Tetragonal CaLaLuZn from first principles

CaLaLuZn was built from CaLa2Zn (P4/mmm) by replacing 50% of the La by Pr in an ordered pattern, then replacing Pr by Lu.

The geometry is from PBEsol (420 eV cutoff) under symmetry constraints. Values from the hybrid HSE06, the machine-learned potential PET-OMat-S and r2SCAN follow a separate relaxation.

Computing times, on virtual CPUs of a shared AMD EPYC server
Method | k-points | One run
PBEsol | 7×7×7 | 32 s on 1 CPU
r2SCAN | 7×7×7 | 82 s on 1 CPU
HSE06 | 6×6×6 | 2.3 min on 16 CPUs
PET-OMat-S | n/a | under 1 s on 1 CPU
One run is the wall time to compute the 8-atom cell from scratch, at fixed geometry with those k-points, plus any analysis of its bands, orbitals and charges, which differs between methods.

HSE06 tends to make a metal's bands too wide and its moments too large, so a GGA is often nearer to measurement. The density of states is a broadened average over interpolated bands, and can be 20% or more from the value at the Fermi level itself.

The crystal is tetragonal (I4/mmm). Its primitive cell in extended XYZ format, in Å:
8
Lattice="-3.6316 0 -3.6316 3.6316 0 -3.6316 0 -8.8708 3.6316" pbc="T T T"
Ca 0 0 0
Ca 0 0 -3.632
Zn 0 -4.435 0
Zn 0 -4.435 -3.632
Lu 1.816 -2.874 -1.816
Lu -1.816 -5.997 -1.816
La -1.816 -2.684 -1.816
La 1.816 -6.186 -1.816

At 0 K, PBEsol finds no imaginary vibration at the zone centre.

Property | Method and value
Formation energy (eV/atom) | PBEsol gives −0.076, HSE06 gives −0.138, PET-OMat-S gives −0.102, r2SCAN gives −0.110
Volume per atom (Å³) | PBEsol gives 29.25, HSE06 gives 31.96, PET-OMat-S gives 31.06, r2SCAN gives 30.99
Bulk modulus (GPa) | PBEsol gives 34, PET-OMat-S gives 31, r2SCAN gives 32
Density of states at E_F (states/eV per atom) | PBEsol gives 1.14, HSE06 gives 0.59, r2SCAN gives 0.97
Shear modulus (GPa) | PBEsol gives 22, PET-OMat-S gives 19, r2SCAN gives 22
Debye temperature from elasticity (K) | PBEsol gives 206, PET-OMat-S gives 192, r2SCAN gives 209

It has no band gap in PBEsol, and the states at the Fermi level are mainly Lu d and La d. It has none in HSE06 either.